Relaxed structures: Cd4HgTe5

In Cd4HgTe5, every Te atom was replaced by S or Se. Each began in the structure of Cd4HgTe5, and the atoms and the lattice relaxed within its symmetry.

Cd4HgTe5 (I-4m2), relaxed in PBEsol:
{"group": "I-4m2", "cell": {"a": 4.604, "c": 32.314}, "sites": [["Cd", "4e", 0, 0, 0.1001], ["Cd", "4e", 0, 0, 0.2999], ["Hg", "2b", 0, 0, 0.5], ["Te", "2c", 0, 0.5, 0.25], ["Te", "4f", 0, 0.5, 0.0503], ["Te", "4f", 0, 0.5, 0.6501]]}

Cd4HgS5 (I-4m2), relaxed in r2SCAN:
{"group": "I-4m2", "cell": {"a": 4.167, "c": 29.388}, "sites": [["Cd", "4e", 0, 0, 0.1006], ["Cd", "4e", 0, 0, 0.2998], ["Hg", "2b", 0, 0, 0.5], ["S", "2c", 0, 0.5, 0.25], ["S", "4f", 0, 0.5, 0.051], ["S", "4f", 0, 0.5, 0.6504]]}

Cd4HgS5 (I-4m2), relaxed in PBEsol:
{"group": "I-4m2", "cell": {"a": 4.13, "c": 29.116}, "sites": [["Cd", "4e", 0, 0, 0.1006], ["Cd", "4e", 0, 0, 0.2998], ["Hg", "2b", 0, 0, 0.5], ["S", "2c", 0, 0.5, 0.25], ["S", "4f", 0, 0.5, 0.0509], ["S", "4f", 0, 0.5, 0.6504]]}

Cd4HgSe5 (I-4m2), relaxed in PBEsol:
{"group": "I-4m2", "cell": {"a": 4.314, "c": 30.385}, "sites": [["Cd", "4e", 0, 0, 0.1006], ["Cd", "4e", 0, 0, 0.2998], ["Hg", "2b", 0, 0, 0.5], ["Se", "2c", 0, 0.5, 0.25], ["Se", "4f", 0, 0.5, 0.0508], ["Se", "4f", 0, 0.5, 0.6504]]}
